Relaxed structures: In7P6As

In In7P6As, one In atom in 14 (site 3 of 4) was replaced by Si or Ge. All runs used one cell of 28 atoms, in which the atoms and the lattice relaxed.

In7P6As (Imm2), relaxed in r2SCAN:
{"group": "Imm2", "cell": {"a": 4.198, "b": 29.375, "c": 5.933}, "sites": [["As", "2a", 0, 0, 0.7505], ["In", "2b", 0, 0.5, 0.9873], ["In", "4d", 0, 0.0737, 0.0024], ["In", "4d", 0, 0.2149, 0.002], ["In", "4d", 0, 0.3567, 0.0022], ["P", "4d", 0, 0.1442, 0.7498], ["P", "4d", 0, 0.2857, 0.7504], ["P", "4d", 0, 0.4273, 0.7493]]}

In7P6As (Imm2), relaxed in PBEsol:
{"group": "Imm2", "cell": {"a": 4.179, "b": 29.231, "c": 5.905}, "sites": [["As", "2b", 0, 0.5, 0.7507], ["In", "2a", 0, 0, 0.9869], ["In", "4d", 0, 0.1434, 0.0024], ["In", "4d", 0, 0.285, 0.0021], ["In", "4d", 0, 0.4261, 0.0026], ["P", "4d", 0, 0.0727, 0.7493], ["P", "4d", 0, 0.2143, 0.7503], ["P", "4d", 0, 0.3557, 0.7496]]}

In7P6As (Imm2), relaxed in r2SCAN+D3(BJ)-ATM+SOC:
{"group": "Imm2", "cell": {"a": 4.181, "b": 29.258, "c": 5.909}, "sites": [["As", "2b", 0, 0.5, 0.2494], ["In", "2a", 0, 0, 0.0128], ["In", "4d", 0, 0.1433, 0.9978], ["In", "4d", 0, 0.2851, 0.998], ["In", "4d", 0, 0.4262, 0.9976], ["P", "4d", 0, 0.0727, 0.2506], ["P", "4d", 0, 0.2143, 0.2497], ["P", "4d", 0, 0.3558, 0.2502]]}

In7P6As (Imm2), relaxed in HSE06:
{"group": "Imm2", "cell": {"a": 4.193, "b": 29.361, "c": 5.93}, "sites": [["As", "2a", 0, 0, 0.7505], ["In", "2b", 0, 0.5, 0.987], ["In", "4d", 0, 0.0738, 0.0024], ["In", "4d", 0, 0.2149, 0.0019], ["In", "4d", 0, 0.3566, 0.0021], ["P", "4d", 0, 0.1442, 0.7499], ["P", "4d", 0, 0.2857, 0.7505], ["P", "4d", 0, 0.4273, 0.7494]]}

Si substituting for In (site 3 of 4) in In7P6As (Imm2), 1 in 14, relaxed in r2SCAN:
28
Lattice="-4.2226 0 -5.8964 -4.1937 0 5.8759 2.1113 14.5821 2.9482" pbc="T T T"
As -4.058 0 -4.249
In -6.321 0 -2.882
Si -2.109 0 -2.824
P -2.102 1.888 -1.514
P -6.32 2.121 -1.481
P -2.103 6.172 -1.513
P -2.118 10.384 -1.503
In -4.242 2.075 -0.019
In -4.205 6.246 -0.049
In -4.209 10.392 -0.033
P -4.185 4.161 1.438
P -0.007 4.198 1.445
P -4.201 8.317 1.447
P 0.009 8.41 1.435
P 0.009 12.695 1.435
P -4.209 12.461 1.467
As -4.357 0 1.639
In -6.308 4.068 2.878
In -2.098 4.19 2.915
In -6.313 8.281 2.895
In -2.093 8.336 2.9
In -6.286 12.491 2.936
In -2.131 12.507 2.929
P -2.089 6.265 4.395
P -2.074 10.421 4.386
In -4.202 6.301 5.843
In -4.197 10.514 5.826
In -4.175 2.091 5.884

Si substituting for In (site 3 of 4) in In7P6As (Imm2), 1 in 14, relaxed in PBEsol:
28
Lattice="-4.1914 0 -5.8768 -4.1714 0 5.8626 2.0957 14.5175 2.9384" pbc="T T T"
As -4.038 0 -4.243
In -6.278 0 -2.851
Si -2.099 0 -2.811
P -2.09 1.887 -1.506
P -6.277 2.119 -1.474
P -2.089 6.14 -1.509
P -2.104 10.331 -1.5
In -4.21 2.072 -0.012
In -4.176 6.221 -0.045
In -4.18 10.341 -0.032
P -4.161 4.148 1.438
P -0.009 4.186 1.438
P -4.175 8.28 1.447
P 0.006 8.378 1.43
P 0.006 12.631 1.433
P -4.181 12.399 1.464
As -4.326 0 1.633
In -6.271 4.048 2.873
In -2.084 4.177 2.906
In -6.275 8.238 2.891
In -2.08 8.297 2.894
In -6.248 12.427 2.93
In -2.115 12.445 2.926
P -2.08 6.237 4.386
P -2.065 10.369 4.377
In -4.18 6.28 5.829
In -4.176 10.47 5.812
In -4.152 2.091 5.868

Si substituting for In (site 3 of 4) in In7P6As (Imm2), 1 in 14, relaxed in r2SCAN+D3(BJ)-ATM+SOC:
28
Lattice="-4.2129 0 -5.867 -4.1788 0 5.8428 2.1064 14.5156 2.9335" pbc="T T T"
As -4.048 0 -4.229
In -6.303 0 -2.876
Si -2.107 0 -2.814
P -2.097 1.879 -1.504
P -6.301 2.109 -1.475
P -2.097 6.142 -1.506
P -2.112 10.338 -1.496
In -4.228 2.063 -0.021
In -4.192 6.217 -0.05
In -4.197 10.346 -0.035
P -4.172 4.141 1.43
P -0.005 4.178 1.437
P -4.187 8.279 1.439
P 0.01 8.373 1.428
P 0.009 12.636 1.429
P -4.194 12.406 1.459
As -4.342 0 1.631
In -6.29 4.046 2.859
In -2.09 4.17 2.898
In -6.295 8.243 2.876
In -2.086 8.299 2.884
In -6.268 12.436 2.915
In -2.122 12.452 2.912
P -2.08 6.236 4.373
P -2.065 10.375 4.363
In -4.162 2.08 5.848
In -4.188 6.273 5.809
In -4.184 10.469 5.793

Si substituting for In (site 3 of 4) in In7P6As (Imm2), 1 in 14, relaxed in HSE06:
28
Lattice="-4.1931 0 -5.8735 -4.2087 0 5.8848 2.0965 14.5659 2.9367" pbc="T T T"
As -4.055 0 -4.231
In -6.297 0 -2.845
Si -2.103 0 -2.832
P -2.103 1.889 -1.516
P -2.102 6.176 -1.507
P -2.117 10.382 -1.497
P -6.298 2.117 -1.446
In -4.217 2.071 0.007
In -4.191 6.24 -0.027
In -4.196 10.387 -0.011
P -0.02 4.184 1.44
P -0.005 8.39 1.43
P -0.006 12.677 1.421
P -4.187 4.16 1.456
P -4.2 8.309 1.463
P -4.202 12.449 1.491
As -4.352 0 1.654
In -6.306 4.068 2.896
In -2.099 4.179 2.926
In -6.31 8.282 2.913
In -2.094 8.326 2.91
In -6.284 12.482 2.947
In -2.12 12.495 2.944
P -2.104 6.257 4.4
P -2.09 10.406 4.392
In -4.21 10.498 5.833
In -4.187 2.084 5.884
In -4.214 6.284 5.85

Ge substituting for In (site 3 of 4) in In7P6As (Imm2), 1 in 14, relaxed in r2SCAN:
28
Lattice="-4.2085 0 -5.925 -4.1934 0 5.9144 2.1042 14.6359 2.9625" pbc="T T T"
As -4.151 0 -4.357
In -6.307 0 -2.857
Ge -2.108 0 -2.891
P -2.099 1.997 -1.516
P -6.303 2.134 -1.471
P -2.101 6.228 -1.505
P -2.111 10.419 -1.498
In -4.206 2.121 -0.014
In -4.197 6.281 -0.028
In -4.201 10.433 -0.02
P 0.005 12.639 1.446
P -4.186 4.198 1.464
P -0.007 4.217 1.465
P -4.196 8.356 1.469
P 0.004 8.408 1.457
P -4.199 12.502 1.491
As -4.256 0 1.571
In -6.3 4.134 2.915
In -2.096 4.203 2.943
In -6.304 8.326 2.929
In -2.092 8.355 2.934
In -6.298 12.506 2.946
In -2.101 12.515 2.948
P -2.092 6.28 4.431
P -2.081 10.438 4.426
In -4.194 2.13 5.909
In -4.2 6.31 5.891
In -4.196 10.502 5.877

Ge substituting for In (site 3 of 4) in In7P6As (Imm2), 1 in 14, relaxed in PBEsol:
28
Lattice="-4.1896 0 -5.8986 -4.1735 0 5.8871 2.0948 14.5638 2.9493" pbc="T T T"
As -4.128 0 -4.335
Ge -2.1 0 -2.871
In -6.278 0 -2.838
P -2.09 1.985 -1.504
P -6.274 2.128 -1.467
P -2.091 6.19 -1.501
P -2.102 10.362 -1.493
In -4.189 2.114 -0.014
In -4.177 6.251 -0.032
In -4.181 10.378 -0.023
P 0.004 8.373 1.449
P 0.005 12.579 1.445
P -4.166 4.181 1.457
P -0.007 4.202 1.457
P -4.177 8.314 1.462
P -4.179 12.436 1.482
As -4.24 0 1.566
In -6.272 4.107 2.898
In -2.086 4.186 2.927
In -6.275 8.278 2.913
In -2.082 8.312 2.918
In -6.266 12.439 2.933
In -2.094 12.45 2.935
P -2.082 6.25 4.411
P -2.071 10.383 4.406
In -4.177 10.457 5.847
In -4.171 2.124 5.882
In -4.181 6.286 5.862

Ge substituting for In (site 3 of 4) in In7P6As (Imm2), 1 in 14, relaxed in r2SCAN+D3(BJ)-ATM+SOC:
28
Lattice="-4.1914 0 -5.9002 -4.1771 0 5.8901 2.0957 14.5767 2.9501" pbc="T T T"
As -4.137 0 -4.34
Ge -2.1 0 -2.882
In -6.282 0 -2.843
P -2.091 1.989 -1.511
P -6.278 2.125 -1.464
P -2.092 6.202 -1.499
P -2.103 10.376 -1.491
In -4.187 2.112 -0.014
In -4.18 6.255 -0.028
In -4.184 10.391 -0.019
P 0.005 12.587 1.439
P -4.169 4.181 1.458
P -0.007 4.2 1.459
P -4.179 8.322 1.464
P 0.003 8.375 1.451
P -4.182 12.451 1.487
As -4.237 0 1.563
In -6.275 4.116 2.903
In -2.088 4.186 2.931
In -6.279 8.291 2.917
In -2.084 8.321 2.922
In -6.275 12.455 2.934
In -2.091 12.464 2.936
P -2.084 6.255 4.414
P -2.073 10.395 4.409
In -4.179 2.122 5.884
In -4.183 6.286 5.867
In -4.18 10.461 5.853

Ge substituting for In (site 3 of 4) in In7P6As (Imm2), 1 in 14, relaxed in HSE06:
28
Lattice="-4.1945 0 -5.9209 -4.1892 0 5.9171 2.0973 14.6477 2.9605" pbc="T T T"
As -4.143 0 -4.364
In -6.289 0 -2.85
Ge -2.098 0 -2.896
P -2.096 2.01 -1.524
P -6.289 2.134 -1.466
P -2.096 6.249 -1.499
P -2.105 10.432 -1.494
In -4.19 2.129 -0.011
In -4.187 6.288 -0.021
In -4.191 10.444 -0.014
P 0.001 12.637 1.436
P -4.181 4.205 1.467
P -0.008 4.216 1.466
P -4.19 8.364 1.473
P 0.001 8.398 1.462
P -4.191 12.513 1.495
As -4.241 0 1.558
In -6.288 4.153 2.929
In -2.094 4.204 2.946
In -6.292 8.341 2.939
In -2.09 8.359 2.94
In -6.291 12.514 2.949
In -2.093 12.519 2.949
P -2.093 6.283 4.433
P -2.084 10.442 4.428
In -4.194 2.134 5.909
In -4.194 6.307 5.9
In -4.191 10.495 5.889
